Crystal record: K2P2SO5 (Imm2)

K2P2SO5 was derived from CsPS3 (Immm) by replacing 83.3% of the S by O in an ordered pattern, then replacing Cs by K.

Our DFT code relaxed the cell in PBEsol, with our DFT code's soft PAW datasets, plane waves to 420 eV, Gaussian smearing of 0.02 eV. That geometry also served for the hybrid HSE06 (our DFT code). A copy was also relaxed with the machine-learned potential SevenNet-l3i5.

Computing times, on virtual CPUs of a shared AMD EPYC server
Method | k-points | One run
PBEsol (our DFT code) | 5×5×5 | 32 s on 1 CPU
mTASK (VASP) | 5×5×5 | not given
HISS (our DFT code) | 3×3×3 | 54 s on 1 CPU
HSE06 (our DFT code) | 3×3×3 | 52 s on 1 CPU
HSE06+BSE (VASP) | 5×5×5 | not given
SevenNet-l3i5 | n/a | under 1 s on 1 CPU
One run is the wall time to compute the 10-atom cell from scratch, at fixed geometry with those k-points, plus any analysis of its bands, orbitals and charges, which differs between methods. The time of a method with +BSE in its name includes its semilocal bands and screening, but not the run whose gap it borrows.

An atom moved by 0.8 Å as the cell relaxed, so its bonds may not be those that it was built with. A machine-learned potential finds that this structure, once disturbed, distorts and gains at least 41 meV per atom. Relaxed with PBEsol (VASP) in place of PBEsol (our DFT code), this cell has proportions that differ by 5%, so its geometry is uncertain. The formation energy's elemental references include orthorhombic P and the S8 molecule.

Property | PBEsol | HSE06 | SevenNet-l3i5
Band gap (eV) | 4.11 | 5.48 | n/a
Formation energy (eV/atom) | −1.914 | n/a | −1.877
Volume per atom (Å³) | 22.86 | n/a | 22.09
Mean static permittivity | 4.8 | n/a | n/a

In PBEsol the gap is direct; the valence edge is mainly S p and O p. In VASP, PBEsol gives a volume per atom of 21.58 Å³. Local-orbital PBEsol in the program SIESTA has no result, as it relaxes the crystal to another structure. r2SCAN in our DFT code has no result, as it relaxes the crystal to another structure. Excitons were added by the Bethe-Salpeter equation (HSE06+BSE, in VASP), on PBEsol bands moved rigidly to the gap of HSE06. In tests, such excitons' binding energies lay up to 35% above those of published calculations. The ions are held still. In a polar crystal their screening weakens the real binding, at times severalfold if it is well under 1 eV. The equation's k-mesh and limited bands can put its refractive index 5% off, or 10% near the absorption edge. HSE06's gap is often 1 to 3 eV too narrow in a wide-gap crystal, and about 1 eV in a thin film, which puts the excitons too low by as much, and an index up to 15% too high. In HSE06+BSE, the lowest direct exciton's binding energy is 2.78 eV, the lowest bright exciton's energy is 4.36 eV and the mean refractive index at 589 nm is 1.62. The binding energy counts from the smallest direct gap, and that exciton is dark or weak.

At 0 K, PBEsol finds almost no stiffness against one strain.

The crystal is orthorhombic (Imm2). Its primitive cell in extended XYZ format, in Å:
10
Lattice="3.0404 -4.2892 -4.3823 -3.0404 -4.2892 4.3823 -3.0404 4.2892 -4.3823" pbc="T T T"
P 0 -2.982 -0.224
P 0 -5.596 -0.224
O 0 -4.289 -1.242
O -1.294 -2.248 -0.377
O -1.746 -2.042 -4.759
O -1.746 2.042 -4.759
O -1.294 -6.331 -0.377
S -3.04 0 -2.904
K 0 0 -1.403
K 0 0 -5.644